Relaxed structures: Ga3Al5P6As2

One point defect at a time was put into Ga3Al5P6As2: Al vacancy (site 2 of 5); P vacancy (site 1 of 6); As-on-P antisite (site 1 of 6). The perfect cell has 32 atoms. Its lattice was held, and the atoms relaxed.

Ga3Al5P6As2 (Pm), relaxed in r2SCAN (VASP):
{"group": "Pm", "cell": {"a": 9.55, "b": 3.902, "c": 9.553, "beta": 109.52}, "sites": [["Al", "1a", 0.2556, 0, 0.7492], ["Al", "1a", 0.4988, 0, 0.5062], ["Al", "1a", 0.9995, 0, 0.005], ["Al", "1b", 0.1265, 0.5, 0.3764], ["Al", "1b", 0.8686, 0.5, 0.6186], ["As", "1a", 0.0002, 0, 0.7498], ["As", "1a", 0.5002, 0, 0.2508], ["Ga", "1a", 0.7548, 0, 0.2481], ["Ga", "1b", 0.3694, 0.5, 0.1188], ["Ga", "1b", 0.627, 0.5, 0.8778], ["P", "1a", 0.2494, 0, 0.4998], ["P", "1a", 0.7505, 0, 0], ["P", "1b", 0.1231, 0.5, 0.1266], ["P", "1b", 0.3768, 0.5, 0.8731], ["P", "1b", 0.623, 0.5, 0.6271], ["P", "1b", 0.8765, 0.5, 0.3729]]}

Ga3Al5P6As2 (Pm), relaxed in PBEsol (VASP):
{"group": "Pm", "cell": {"a": 9.542, "b": 3.9, "c": 9.544, "beta": 109.52}, "sites": [["Al", "1a", 0.2563, 0, 0.7495], ["Al", "1a", 0.4987, 0, 0.5065], ["Al", "1a", 0.9994, 0, 0.0053], ["Al", "1b", 0.1263, 0.5, 0.3763], ["Al", "1b", 0.8681, 0.5, 0.6179], ["As", "1a", 0.0003, 0, 0.7496], ["As", "1a", 0.5002, 0, 0.2506], ["Ga", "1a", 0.7547, 0, 0.2478], ["Ga", "1b", 0.3694, 0.5, 0.1186], ["Ga", "1b", 0.6274, 0.5, 0.8783], ["P", "1a", 0.2491, 0, 0.4996], ["P", "1a", 0.7502, 0, 0], ["P", "1b", 0.1237, 0.5, 0.1266], ["P", "1b", 0.3776, 0.5, 0.8736], ["P", "1b", 0.6229, 0.5, 0.6279], ["P", "1b", 0.8758, 0.5, 0.3718]]}

A neutral Al vacancy (site 2 of 5) in Ga3Al5P6As2 (Pm), 32-atom cell, relaxed in r2SCAN (VASP):
31
Lattice="0 -7.8043 0 9.5501 0 -0.0044 -3.1875 3.9021 9.0052" pbc="T T T"
P 7.171 -3.904 0.006
P 7.171 0.001 0.006
Al -0.006 -3.935 0.09
Al -0.006 0.033 0.09
Ga 3.122 -5.853 1.072
P 0.781 -1.951 1.119
Ga 3.167 -1.951 1.054
P 0.772 -5.853 1.224
As 3.98 -3.91 2.256
Ga 6.446 -3.934 2.254
As 3.98 0.008 2.256
Ga 6.446 0.032 2.254
Al -0.011 -1.951 3.35
P 7.161 -1.951 3.345
P 7.22 -5.853 3.368
P 0.765 -3.874 4.457
P 0.765 -0.028 4.457
Al 3.115 -3.898 4.552
Al 3.115 -0.004 4.552
P 3.958 -1.951 5.644
Al 6.332 -1.951 5.575
P 3.938 1.951 5.638
Al 6.326 1.951 5.558
Al 0.057 -3.903 6.704
Al 0.057 0.001 6.704
As -2.389 -3.9 6.768
As -2.389 -0.002 6.768
P 0.82 1.951 7.841
P 0.815 -1.951 7.856
Ga 3.193 -1.951 7.904
Ga 3.198 1.951 7.903

A neutral Al vacancy (site 2 of 5) in Ga3Al5P6As2 (Pm), 32-atom cell, relaxed in PBEsol (VASP):
31
Lattice="0 -7.8001 0 9.5423 0 -0.0043 -3.1848 3.9001 8.9971" pbc="T T T"
P 7.17 -3.905 0.015
P 7.17 0.005 0.015
Al 0.004 -3.945 0.118
Al 0.004 0.045 0.118
Ga 3.1 -5.85 1.032
P 0.795 -1.95 1.147
Ga 3.173 -1.95 1.052
P 0.762 -5.85 1.318
Ga 6.465 -3.952 2.271
As 3.993 -3.924 2.261
As 3.993 0.024 2.261
Ga 6.465 0.052 2.271
P 7.171 -1.95 3.343
P 7.331 -5.85 3.382
Al 0.027 -1.95 3.41
P 0.701 -4.016 4.373
P 0.701 0.116 4.373
Al 3.058 -3.915 4.544
Al 3.058 0.015 4.544
Al 6.32 1.95 5.535
P 3.911 -1.95 5.626
Al 6.296 -1.95 5.555
P 3.932 1.95 5.638
Al 0.07 -3.913 6.653
Al 0.07 0.013 6.653
As -2.386 -3.894 6.773
As -2.386 -0.006 6.773
P 0.815 -1.95 7.817
P 0.827 1.95 7.839
Ga 3.19 -1.95 7.898
Ga 3.201 1.95 7.906

A neutral P vacancy (site 1 of 6) in Ga3Al5P6As2 (Pm), 32-atom cell, spin-polarized, relaxed in r2SCAN (VASP):
31
Lattice="0 -7.8043 0 9.5501 0 -0.0044 -3.1875 3.9021 9.0052" pbc="T T T"
P 7.224 -7.777 0.03
P 7.224 -3.93 0.03
Al 0.058 -3.979 0.18
Al 0.058 0.077 0.18
Ga 2.896 -5.853 0.963
Ga 3.171 -1.951 1.084
P 0.795 -1.951 1.168
As 3.922 -3.96 2.213
Ga 6.378 -3.924 2.235
Ga 6.378 0.022 2.235
As 3.922 0.058 2.213
Al -0.001 -5.853 3.199
P 7.178 -5.853 3.374
Al -0.005 -1.951 3.39
P 7.147 -1.951 3.356
P 0.78 -3.943 4.428
P 0.78 0.041 4.428
Al 3.149 -3.908 4.534
Al 3.149 0.006 4.534
P 3.942 -1.951 5.634
Al 6.322 -1.951 5.584
P 3.969 1.951 5.649
Al 6.345 1.951 5.645
Al 0.075 -3.925 6.708
Al 0.075 0.023 6.708
As -2.373 -3.872 6.83
As -2.373 -0.03 6.83
P 0.815 -1.951 7.808
Ga 3.198 -1.951 7.912
P 0.852 1.951 7.865
Ga 3.251 1.951 7.924

A neutral P vacancy (site 1 of 6) in Ga3Al5P6As2 (Pm), 32-atom cell, spin-polarized, relaxed in PBEsol (VASP):
31
Lattice="0 -7.8001 0 9.5423 0 -0.0043 -3.1848 3.9001 8.9971" pbc="T T T"
P 7.227 -7.766 0.039
P 7.227 -3.934 0.039
Al 0.074 -7.673 0.225
Al 0.074 -4.027 0.225
Ga 2.897 -5.85 0.935
Ga 3.16 -1.95 1.078
P 0.792 -1.95 1.16
As 3.908 -3.963 2.203
Ga 6.369 -3.929 2.236
Ga 6.369 0.029 2.236
As 3.908 0.063 2.203
Al 0 -5.85 3.108
P 7.132 -1.95 3.344
P 7.168 -5.85 3.378
Al -0.005 -1.95 3.387
P 0.765 -3.959 4.402
P 0.765 0.059 4.402
Al 3.135 -3.909 4.533
Al 3.135 0.009 4.533
P 3.931 -1.95 5.633
Al 6.317 -1.95 5.578
P 3.963 1.95 5.653
Al 6.342 1.95 5.658
Al 0.08 -3.933 6.69
Al 0.08 0.033 6.69
As -2.371 -3.863 6.849
As -2.371 -0.038 6.849
P 0.822 -1.95 7.785
Ga 3.201 -1.95 7.912
P 0.869 1.95 7.866
Ga 3.267 1.95 7.929

A neutral As-on-P antisite (site 1 of 6) in Ga3Al5P6As2 (Pm), 32-atom cell, relaxed in r2SCAN (VASP):
32
Lattice="0 -7.8043 0 9.5501 0 -0.0044 -3.1875 3.9021 9.0052" pbc="T T T"
Al 9.509 -3.859 0.011
Al 9.509 -0.043 0.011
As 0.772 -5.853 1.143
Ga 3.212 -5.853 1.076
P 0.774 -1.951 1.143
Ga 3.15 -1.951 1.068
Ga 6.429 -3.894 2.23
Ga 6.429 -0.008 2.23
As 3.993 -3.892 2.263
As 3.993 -0.01 2.263
Al -0.011 -5.853 3.45
P 7.171 -5.853 3.35
Al 0.013 -1.951 3.393
P 7.195 -1.951 3.356
P 0.791 -3.894 4.517
P 0.791 -0.008 4.517
Al 3.151 -3.903 4.557
Al 3.151 0.001 4.557
P 3.955 -1.951 5.639
Al 6.323 -1.951 5.563
P 3.944 1.951 5.645
Al 6.313 1.951 5.552
As 7.159 -3.908 6.731
As 7.159 0.006 6.731
Al 0.049 -3.895 6.756
Al 0.049 -0.007 6.756
P 0.83 -1.951 7.863
Ga 3.199 -1.951 7.894
P 0.8 1.951 7.859
Ga 3.167 1.951 7.895
P 3.967 0.009 8.993
P 3.967 3.893 8.993

A neutral As-on-P antisite (site 1 of 6) in Ga3Al5P6As2 (Pm), 32-atom cell, relaxed in PBEsol (VASP):
32
Lattice="0 -7.8001 0 9.5423 0 -0.0043 -3.1848 3.9001 8.9971" pbc="T T T"
Al 9.499 -3.855 0.011
Al 9.499 -0.046 0.011
As 0.775 -5.85 1.143
Ga 3.212 -5.85 1.074
P 0.78 -1.95 1.143
Ga 3.148 -1.95 1.066
Ga 6.425 -3.891 2.225
Ga 6.425 -0.009 2.225
As 3.992 -3.889 2.26
As 3.992 -0.011 2.26
P 7.161 -5.85 3.337
P 7.187 -1.95 3.344
Al 0.012 -1.95 3.39
Al -0.014 -5.85 3.45
P 0.789 -3.891 4.513
P 0.789 -0.009 4.513
Al 3.147 -3.901 4.556
Al 3.147 0.001 4.556
Al 6.304 1.95 5.54
P 3.948 -1.95 5.64
Al 6.315 -1.95 5.551
P 3.936 1.95 5.649
As 7.155 -3.907 6.722
As 7.155 0.007 6.722
Al 0.054 -3.892 6.753
Al 0.054 -0.008 6.753
P 0.837 -1.95 7.862
Ga 3.201 -1.95 7.89
P 0.802 1.95 7.857
Ga 3.162 1.95 7.893
P 3.959 0.01 8.984
P 3.959 3.89 8.984
